Au2AgPd2Sn (P-4m2)

Au2AgPd2Sn was modelled from Au2AgIn2Sn (P-4m2; itself made from AuIn2 by substitution) by replacing In by Pd.

The DFT code relaxed the cell in r2SCAN, with the DFT code's soft PAW datasets, plane waves to 500 eV, Gaussian smearing of 0.1 eV. A copy was also relaxed with the hybrid HSE06.

Computing times, on virtual CPUs of a shared AMD EPYC server
Method | k-points | One run
r2SCAN | 8×8×6 | 74 s on 1 CPU
HSE06 | 7×7×5 | 70 s on 4 CPUs
One run is the wall time to compute the 6-atom cell from scratch, at fixed geometry with those k-points, plus any analysis of its bands, orbitals and charges, which differs between methods.

The cell's proportions changed by 51% as it relaxed. A machine-learned potential finds that this structure, once disturbed, distorts and gains at least 43 meV per atom. The plasma energy is the unscreened one, from the bands' slopes on the Fermi surface, which was sampled on a fine grid of its own, and not on the k-mesh. It is not the plasmon's energy, which is shifted by transitions between bands. Among metals that have been measured, Drude fits to optical data mostly come within 10% of such values for simple and noble metals. They are up to about 40% lower for transition metals and their compounds, and lower still for strongly correlated ones. The mean over directions is a root mean square. Spin-orbit coupling can matter with Au: in tests on metals with 5d elements, it lowered the plasma energy by 5% typically and 17% at most. The product ρλ of resistivity and mean free path follows from the Fermi surface alone, which was sampled on a fine grid of its own, and not on the k-mesh. It assumes one mean free path λ for all electrons, and gives neither ρ nor λ by itself. The smaller it is, the less resistivity a thin film's or wire's surfaces add. As a guide to real films it is rough: among metals that have been measured, fits to resistivity against thickness match it for some, and are larger for most, at times tenfold. The mean over directions is a harmonic one. Spin-orbit coupling can matter with Au: in tests on W and Pt, it raised ρλ by 10 to 25%. HSE06 tends to make a metal's bands too wide and its moments too large, so a GGA is often nearer to measurement.

The crystal is tetragonal (P-4m2). Its primitive cell in fractional coordinates:
a, b, c = 3.888, 3.888, 7.948 Å; α, β, γ = 90°, 90°, 90°
Ag 0 0 0.5
Pd 0.5 0.5 0.5
Pd 0.5 0.5 0
Sn 0 0 0
Au 0.5 0 0.7449
Au 0 0.5 0.2551

At 0 K, PBEsol in a DFT program finds it unstable against strain.

Property | r2SCAN | HSE06
Formation energy (eV/atom) | −0.012 | −0.053
Volume per atom (Å³) | 20.02 | 20.15
Drude plasma energy (mean over directions), in eV | 4.59 | n/a
Resistivity times mean free path, ρλ (mean over directions), in 10⁻¹⁶ Ω m² | 17.2 | n/a

It has no band gap in r2SCAN. It has none in HSE06 either.